Relaxed structures: YTaO4

In YTaO4, every Y atom was replaced by La or Lu. Each began in the structure of YTaO4, and the atoms and the lattice relaxed within its symmetry.

LaTaO4 (P2/c), held on the lattice of YTaO4, relaxed in r2SCAN (VASP):
{"group": "P2/c", "cell": {"a": 5.121, "b": 5.466, "c": 5.311, "beta": 96.45}, "sites": [["La", "2e", 0, 0.2359, 0.25], ["O", "4g", 0.2651, 0.0797, 0.6012], ["O", "4g", 0.2721, 0.4429, 0.9867], ["Ta", "2f", 0.5, 0.3084, 0.75]]}
